Ta2O3 (C2/c)

This crystal was modelled from Nb2O3 (C2/c) by replacing Nb by Ta.

The geometry is from PBEsol (our DFT code, 420 eV cutoff) under symmetry constraints. Single-point runs followed with the hybrid HSE06 (our DFT code) and the hybrid HSE12s+SOC (our DFT code). Values from LDA (VASP) follow a separate relaxation.

Computing times, on virtual CPUs of a shared AMD EPYC server
Method | k-points | One run
PBEsol (our DFT code) | 7×7×7 | 35 s on 1 CPU
LDA (VASP) | 7×7×7 | not given
SCAN+rVV10 (VASP) | 7×7×7 | not given
SCAN (VASP) | 7×7×7 | not given
HSE06 (our DFT code) | 7×7×7 | 51 s on 6 CPUs
HSE12s+SOC (our DFT code) | 7×7×7 | 3.8 min on 16 CPUs
One run is the wall time to compute the 10-atom cell from scratch, at fixed geometry with those k-points, plus any analysis of its bands, orbitals and charges, which differs between methods.

HSE06 tends to make a metal's bands too wide and its moments too large, so a GGA is often nearer to measurement. HSE12s+SOC tends to make a metal's bands too wide and its moments too large, so a GGA is often nearer to measurement. HSE12s is a refit of the screened hybrid HSE06, with more exact exchange of half the range. The density of states is a broadened average over interpolated bands, and can be 20% or more from the value at the Fermi level itself.

The crystal is monoclinic (C2/c). Its primitive cell in fractional coordinates:
a, b, c = 5.336, 5.336, 5.12 Å; α, β, γ = 112.93°, 112.93°, 58.72°
O 0.5457 0.4543 0.25
O 0.4543 0.5457 0.75
O 0.0453 0.3194 0.7412
O 0.9547 0.6806 0.2588
O 0.6806 0.9547 0.7588
O 0.3194 0.0453 0.2412
Ta 0.874 0.2936 0.0353
Ta 0.126 0.7064 0.9647
Ta 0.7064 0.126 0.4647
Ta 0.2936 0.874 0.5353

At 0 K, PBEsol finds no imaginary vibration in a supercell of 80 atoms.

Property | Method and value
Formation energy (eV/atom) | PBEsol gives −2.322, LDA gives −2.666
Volume per atom (Å³) | PBEsol gives 11.15, LDA gives 10.97
Bulk modulus (GPa) | PBEsol gives 247
Density of states at E_F (states/eV per atom) | PBEsol gives 0.22, HSE06 gives 0.13, HSE12s+SOC gives 0.13, LDA gives 0.23
Shear modulus (GPa) | PBEsol gives 114
Debye temperature from elasticity (K) | PBEsol gives 454
Highest phonon at Γ (cm⁻¹) | PBEsol gives 636

It has no band gap in PBEsol, and the states at the Fermi level are mainly Ta d. It has none in HSE06 or HSE12s+SOC either. The machine-learned potential SevenNet-l3i5 has no result, as it relaxes the crystal to another structure.